Relaxed structures: Pd2AgGa

Superlattices of Pd2AgGa and Pd2AgAl were built with (100) interfaces. Each has n planes of Ga and then n of Al, and n was varied. Each stands free: its atoms and lattice relaxed, so the two kinds of layer share one in-plane lattice. The two pure crystals are given unstrained, in the same structure.

Pd2AgGa (P4/mmm), relaxed in r2SCAN:
{"group": "P4/mmm", "cell": {"a": 2.933, "c": 7.068}, "sites": [["Ag", "1c", 0.5, 0.5, 0], ["Ga", "1d", 0.5, 0.5, 0.5], ["Pd", "2g", 0, 0, 0.2814]]}

Pd2AgGa (P4/mmm), relaxed in PBEsol:
{"group": "P4/mmm", "cell": {"a": 2.906, "c": 7.033}, "sites": [["Ag", "1c", 0.5, 0.5, 0], ["Ga", "1d", 0.5, 0.5, 0.5], ["Pd", "2g", 0, 0, 0.2792]]}

Pd2AgGa (P4/mmm), relaxed in r2SCAN+D3(BJ)-ATM:
{"group": "P4/mmm", "cell": {"a": 2.923, "c": 7.043}, "sites": [["Ag", "1c", 0.5, 0.5, 0], ["Ga", "1d", 0.5, 0.5, 0.5], ["Pd", "2g", 0, 0, 0.2808]]}

Pd2AgGa (P4/mmm), relaxed in HSE06:
{"group": "P4/mmm", "cell": {"a": 2.952, "c": 7.045}, "sites": [["Ag", "1c", 0.5, 0.5, 0], ["Ga", "1d", 0.5, 0.5, 0.5], ["Pd", "2g", 0, 0, 0.2834]]}

Pd4Ag2AlGa (Pmmm), 1 + 1 superlattice, relaxed in PBEsol:
{"group": "Pmmm", "cell": {"a": 2.909, "b": 5.803, "c": 7.009}, "sites": [["Ag", "1b", 0.5, 0, 0], ["Ag", "1f", 0.5, 0.5, 0], ["Al", "1h", 0.5, 0.5, 0.5], ["Ga", "1d", 0.5, 0, 0.5], ["Pd", "4u", 0, 0.2514, 0.2801]]}

Pd4Ag2AlGa (Pmmm), 1 + 1 superlattice, relaxed in r2SCAN+D3(BJ)-ATM:
{"group": "Pmmm", "cell": {"a": 2.918, "b": 5.827, "c": 7.04}, "sites": [["Ag", "1b", 0.5, 0, 0], ["Ag", "1f", 0.5, 0.5, 0], ["Al", "1h", 0.5, 0.5, 0.5], ["Ga", "1d", 0.5, 0, 0.5], ["Pd", "4u", 0, 0.2516, 0.2818]]}

Pd4Ag2AlGa (Pmmm), 1 + 1 superlattice, relaxed in HSE06:
{"group": "Pmmm", "cell": {"a": 2.942, "b": 5.887, "c": 7.048}, "sites": [["Ag", "1b", 0.5, 0, 0], ["Ag", "1f", 0.5, 0.5, 0], ["Al", "1h", 0.5, 0.5, 0.5], ["Ga", "1d", 0.5, 0, 0.5], ["Pd", "4u", 0, 0.2523, 0.2847]]}

Pd4Ag2AlGa (Pmmm), 2 + 2 superlattice, relaxed in r2SCAN:
{"group": "Pmmm", "cell": {"a": 2.938, "b": 7.05, "c": 11.683}, "sites": [["Ag", "2s", 0.5, 0, 0.1251], ["Ag", "2s", 0.5, 0, 0.3753], ["Al", "2t", 0.5, 0.5, 0.1242], ["Ga", "2t", 0.5, 0.5, 0.3739], ["Pd", "2m", 0, 0.283, 0], ["Pd", "2n", 0, 0.2825, 0.5], ["Pd", "4u", 0, 0.2823, 0.2485]]}

Pd4Ag2AlGa (Pmmm), 2 + 2 superlattice, relaxed in PBEsol:
{"group": "Pmmm", "cell": {"a": 2.915, "b": 6.998, "c": 11.6}, "sites": [["Ag", "2s", 0.5, 0, 0.1251], ["Ag", "2s", 0.5, 0, 0.3753], ["Al", "2t", 0.5, 0.5, 0.1245], ["Ga", "2t", 0.5, 0.5, 0.3741], ["Pd", "2m", 0, 0.281, 0], ["Pd", "2n", 0, 0.2801, 0.5], ["Pd", "4u", 0, 0.28, 0.2489]]}

Pd4Ag2AlGa (Pmmm), 2 + 2 superlattice, relaxed in HSE06:
{"group": "Pmmm", "cell": {"a": 2.933, "b": 7.065, "c": 11.792}, "sites": [["Ag", "2s", 0.5, 0, 0.1248], ["Ag", "2s", 0.5, 0, 0.3749], ["Al", "2t", 0.5, 0.5, 0.1245], ["Ga", "2t", 0.5, 0.5, 0.3742], ["Pd", "2m", 0, 0.2864, 0], ["Pd", "2n", 0, 0.2838, 0.5], ["Pd", "4u", 0, 0.2848, 0.2481]]}

Pd2AgAl (P4/mmm), relaxed in PBEsol:
{"group": "P4/mmm", "cell": {"a": 2.897, "c": 7.025}, "sites": [["Ag", "1c", 0.5, 0.5, 0], ["Al", "1d", 0.5, 0.5, 0.5], ["Pd", "2g", 0, 0, 0.2809]]}

Pd2AgAl (P4/mmm), relaxed in r2SCAN+D3(BJ)-ATM:
{"group": "P4/mmm", "cell": {"a": 2.907, "c": 7.053}, "sites": [["Ag", "1c", 0.5, 0.5, 0], ["Al", "1d", 0.5, 0.5, 0.5], ["Pd", "2g", 0, 0, 0.2826]]}

Pd2AgAl (P4/mmm), relaxed in HSE06:
{"group": "P4/mmm", "cell": {"a": 2.936, "c": 7.042}, "sites": [["Ag", "1c", 0.5, 0.5, 0], ["Al", "1d", 0.5, 0.5, 0.5], ["Pd", "2g", 0, 0, 0.286]]}
